Cu4Cd2Si2Te5S3 (P1)

This crystal was built from Cu2CdSiS4 (Pmn21) by replacing 62.5% of the S by Te in an ordered pattern.

We optimised the atoms and lattice with plane-wave HSE06 in VASP. For comparison we relaxed it with r2SCAN (VASP).

Computing times, on virtual CPUs of a shared AMD EPYC server
Method | k-points | One run
HSE06 (VASP) | 2×2×2 | not given
r2SCAN (VASP) | 3×4×4 | not given
TASK (GPAW) | 3×4×4 | 22 min on 8 CPUs
HSE12s (VASP) | 2×2×2 | not given
One run is the wall time to compute the 16-atom cell from scratch, at fixed geometry with those k-points, plus any analysis of its bands, orbitals and charges, which differs between methods. Semilocal runs correct the energies, forces and stresses of HSE06 (VASP) for a coarse k-mesh, and a single run's time leaves them out.

Spin-orbit coupling is left out of the properties listed below, though the crystal holds Te. The formation energy's elemental references include the S8 molecule. The HSE06 k-mesh is coarse, which can put its gap about 0.1 eV off.

The crystal is triclinic (P1). Its primitive cell in fractional coordinates:
a, b, c = 8.237, 7.056, 6.809 Å; α, β, γ = 90.26°, 90.37°, 89.25°
Si 0.0205 0.315 0.0218
Si 0.4979 0.6989 0.5252
Te 0.0116 0.6628 0.1025
Te 0.4882 0.3523 0.6111
Te 0.001 0.2936 0.6527
Te 0.4958 0.7138 0.1556
Te 0.7758 0.144 0.1462
S 0.2286 0.1596 0.1289
S 0.2821 0.8484 0.6265
S 0.7161 0.8317 0.6338
Cu 0.2532 0.8659 0.9668
Cu 0.2483 0.145 0.4713
Cu 0.7489 0.8176 0.9684
Cu 0.7388 0.1424 0.5263
Cd 0.0032 0.6687 0.5172
Cd 0.49 0.3402 0.0231

Property | HSE06 | r2SCAN
Band gap (eV) | 1.20 | 0.57
Formation energy (eV/atom) | −0.390 | −0.343
Volume per atom (Å³) | 24.73 | 24.47

In HSE06 the gap is direct; the valence edge is mainly Te p and Cu d. Local-orbital LDA in the program GPAW disagrees on the band gap, giving 0.13 eV. LDA in the program VASP disagrees on the band gap, giving 0.20 eV.

At 0 K, the machine-learned potential SevenNet-l3i5+D3(BJ) finds no imaginary vibration in a supercell of 64 atoms. Its HSE06 energy of mixing from Cu2CdSiS4 and Cu2CdSiTe4 in the Pmn21 structure is +46 meV/atom.